Computed properties of ZrNbTe4 (P-3m1)

The starting structure is that of ZrTaTe4 (P-3m1), with Ta replaced by Nb.

Structure relaxed by PBE+D3(BJ) in the program VASP. Relaxed separately: LDA (GPAW).

Computing times, on virtual CPUs of a shared server
Method | k-points | One run
PBE+D3(BJ) (VASP) | 12×12×3 | not given
LDA (GPAW) | 12×12×3 | 3.1 min on 2 CPUs
One run is the wall time to compute the 6-atom cell from scratch, at fixed geometry with those k-points, plus any analysis of its bands, orbitals and charges, which differs between methods.

The plasma energy is the unscreened one, from the bands' slopes on the Fermi surface, which was sampled on a fine grid of its own, and not on the k-mesh. It is not the plasmon's energy, which is shifted by transitions between bands. Among metals that have been measured, Drude fits to optical data mostly come within 10% of such values for simple and noble metals. They are up to about 40% lower for transition metals and their compounds, and lower still for strongly correlated ones. The mean over directions is a root mean square, and can be far from the value in any one direction: here the values in the basal plane and along c differ by a factor of up to 2.6. The product ρλ of resistivity and mean free path follows from the Fermi surface alone, which was sampled on a fine grid of its own, and not on the k-mesh. It assumes one mean free path λ for all electrons, and gives neither ρ nor λ by itself. The smaller it is, the less resistivity a thin film's or wire's surfaces add. As a guide to real films it is rough: among metals that have been measured, fits to resistivity against thickness match it for some, and are larger for most, at times tenfold. The mean over directions is a harmonic one, and can be far from the value in any one direction: here the values in the basal plane and along c differ by a factor of up to 5.0.

The crystal is trigonal (P-3m1). Its primitive cell in POSCAR format:
ZrNbTe4
1.0
3.7386 0 0
-1.8693 3.2378 0
0 0 13.1058
Zr Nb Te
1 1 4
Direct
0 0 0.5
0 0 0
0.3333 0.6667 0.8632
0.3333 0.6667 0.356
0.6667 0.3333 0.644
0.6667 0.3333 0.1368

At 0 K, PBE+D3(BJ) in the program GPAW finds no imaginary vibration at the zone centre.

Formation energy (eV/atom): PBE+D3(BJ) gives −0.637
Volume per atom (Å³): PBE+D3(BJ) gives 26.44, LDA gives 25.68
Drude plasma energy (mean over directions), in eV: PBE+D3(BJ) gives 3.58
Resistivity times mean free path, ρλ (mean over directions), in 10⁻¹⁶ Ω m²: PBE+D3(BJ) gives 19.0

It has no band gap in PBE+D3(BJ), and the states at the Fermi level are mainly Nb d and Te p.